Relaxed structures: HfZr2TiO8

Biaxial strain was applied to HfZr2TiO8 in the (001) plane. Positive strain is tensile. The atoms and the rest of the lattice relaxed, so that the only stress is the imposed one.

HfZr2TiO8 (P-42m), -1.5% biaxial strain in the (001) plane, relaxed in PBE (VASP):
{"group": "P-42m", "cell": {"a": 5.025, "c": 5.155}, "sites": [["Hf", "1c", 0, 0, 0.5], ["O", "4n", 0.2095, 0.2095, 0.7961], ["O", "4n", 0.2823, 0.2823, 0.2977], ["Ti", "1b", 0.5, 0.5, 0.5], ["Zr", "2e", 0, 0.5, 0]]}

HfZr2TiO8 (P-42m), -0.75% biaxial strain in the (001) plane, relaxed in PBE (VASP):
{"group": "P-42m", "cell": {"a": 5.063, "c": 5.12}, "sites": [["Hf", "1c", 0, 0, 0.5], ["O", "4n", 0.2072, 0.2072, 0.7936], ["O", "4n", 0.2852, 0.2852, 0.2929], ["Ti", "1b", 0.5, 0.5, 0.5], ["Zr", "2e", 0, 0.5, 0]]}

HfZr2TiO8 (P-42m), +0.75% biaxial strain in the (001) plane, relaxed in PBE (VASP):
{"group": "P-42m", "cell": {"a": 5.139, "c": 5.06}, "sites": [["Hf", "1c", 0, 0, 0.5], ["O", "4n", 0.2035, 0.2035, 0.7896], ["O", "4n", 0.2905, 0.2905, 0.2846], ["Ti", "1b", 0.5, 0.5, 0.5], ["Zr", "2e", 0, 0.5, 0]]}

HfZr2TiO8 (P-42m), +1.5% biaxial strain in the (001) plane, relaxed in PBE (VASP):
{"group": "P-42m", "cell": {"a": 5.178, "c": 5.034}, "sites": [["Hf", "1c", 0, 0, 0.5], ["O", "4n", 0.202, 0.202, 0.7878], ["O", "4n", 0.293, 0.293, 0.2809], ["Ti", "1b", 0.5, 0.5, 0.5], ["Zr", "2e", 0, 0.5, 0]]}

HfZr2TiO8 (P-42m), +1.5% biaxial strain in the (001) plane, other dimensions held, relaxed in PBE (VASP):
{"group": "P-42m", "cell": {"a": 5.178, "c": 5.089}, "sites": [["Hf", "1c", 0, 0, 0.5], ["O", "4n", 0.2018, 0.2018, 0.7898], ["O", "4n", 0.2922, 0.2922, 0.2838], ["Ti", "1b", 0.5, 0.5, 0.5], ["Zr", "2e", 0, 0.5, 0]]}
